Orthorhombic Mg2GeZnO4 from first principles

This crystal was built from Mg2SnZnO4 (Pmm2; itself made from SnO by substitution) by replacing Sn by Ge.

Method
Structure relaxed by rVV10 in our DFT code. Also run on that structure: the hybrid HSE06 (our DFT code). Relaxed separately: r2SCAN+rVV10 (our DFT code).

Computing times, on virtual CPUs of a shared AMD EPYC server
Method | k-points | One run
rVV10 (our DFT code) | 9×6×11 | 65 s on 1 CPU
r2SCAN+rVV10 (our DFT code) | 9×6×11 | 56 s on 1 CPU
SCAN0 (VASP) | 5×3×6 | not given
HSE06 (our DFT code) | 9×6×10 | 2.7 min on 6 CPUs
RPA@r2SCAN (VASP) | n/a | not given
One run is the wall time to compute the 8-atom cell from scratch, at fixed geometry with those k-points, plus any analysis of its bands, orbitals and charges, which differs between methods. The RPA's time for a cell covers about twenty starts of its program, on the primitive cell and several k-meshes, which count as one run.

A machine-learned potential finds that this structure, once disturbed, distorts and gains at least 9 meV per atom. The geometry comes from the rVV10 functional, which tends to make lattice constants too large, by up to about 3%.

Structure
Orthorhombic, Pmm2 (No. 25), with a = 4.237 Å, b = 6.645 Å, c = 3.297 Å
O 2h (1/2, 0.216, 0.170), 1a (0, 0, 0.678), 1b (0, 1/2, 0.018)
Mg 2g (0, 0.218, 0.204)
Zn 1c (1/2, 0, 0.693)
Ge 1d (1/2, 1/2, 0.863)

Mg has 5 O at 1.97 to 2.26 Å; Zn has 6 O at 2.12 to 2.24 Å; Ge has 4 O at 2.14 to 2.18 Å.

Properties
Property | rVV10 | HSE06 | r2SCAN+rVV10
Band gap (eV) | 1.29 | 2.28 | 1.73
Formation energy (eV/atom) | −1.965 | n/a | −1.995
Volume per atom (Å³) | 11.60 | n/a | 11.00
Harmonic-mean electron mass (m_e) | 0.394 | 0.396 | 0.406
Harmonic-mean hole mass (m_e) | 0.81 | 0.77 | 0.78
Highest TO phonon at Γ (cm⁻¹) | 581 | n/a | 630

In rVV10 the gap is indirect; the valence edge is mainly O p and Ge s; the conduction edge is mainly Zn s, Ge p and O s. SCAN0 typically makes a semiconductor's gap 0.7 eV too wide. The hybrid SCAN0 in the program VASP disagrees on the band gap, giving 3.26 eV.

Stability
At 0 K, rVV10 finds it unstable, with imaginary vibration at the zone centre (down to 213i cm⁻¹). The RPA's numerical error is about 5 meV per atom in a crystal with a clear gap and 15 in one without, or at times three times that, so it doesn't resolve smaller differences. In RPA@r2SCAN (VASP), at the rVV10 geometry and so with some strain energy, this crystal's formation energy from the elements is −2.000 eV/atom.